Crystal record: Ti5Nb (Cm)

The starting structure is that of Ti (P6_3/mmc), with 1/6 of the Ti replaced by Nb in one ordered arrangement.

We optimised the atoms and lattice with plane-wave PBE, keeping the symmetry. For comparison we relaxed it with the machine-learned potential MACE-MPA-0 and r2SCAN.

Computing times, on virtual CPUs of a shared Intel Xeon (Granite Rapids) server
Method | k-points | One run
PBE | 14×14×6 | 74 s on 6 CPUs
r2SCAN | 14×14×6 | 1.9 min on 4 CPUs
MACE-MPA-0 | n/a | under 1 s on 1 CPU
One run is the wall time to compute the 6-atom cell from scratch, at fixed geometry with those k-points, plus any analysis of its bands, orbitals and charges, which differs between methods.

The density of states is a broadened average over interpolated bands, and can be 20% or more from the value at the Fermi level itself.

The crystal is monoclinic (Cm). Its primitive cell in POSCAR format:
Ti5Nb
1.0
5.371 -1.4221 0.0314
5.371 1.4221 0.0314
-1.6118 0 6.8818
Ti Nb
5 1
Direct
0.9609 0.9609 0.6761
0.2995 0.2995 0.3424
0.0328 0.0328 0.3156
0.6332 0.6332 0.0154
0.3685 0.3685 0.9874
0.7051 0.7051 0.6631

At 0 K, MACE-MPA-0 finds a vibration that is very soft or unstable. In PBE it is unstable against its elements.

Formation energy (eV/atom): PBE gives 0.047, MACE-MPA-0 gives 0.033, r2SCAN gives 0.047
Volume per atom (Å³): PBE gives 17.54, MACE-MPA-0 gives 17.43, r2SCAN gives 17.44
Density of states at E_F (states/eV per atom): PBE gives 1.29, r2SCAN gives 1.11

It has no band gap in PBE, and the states at the Fermi level are mainly Ti d.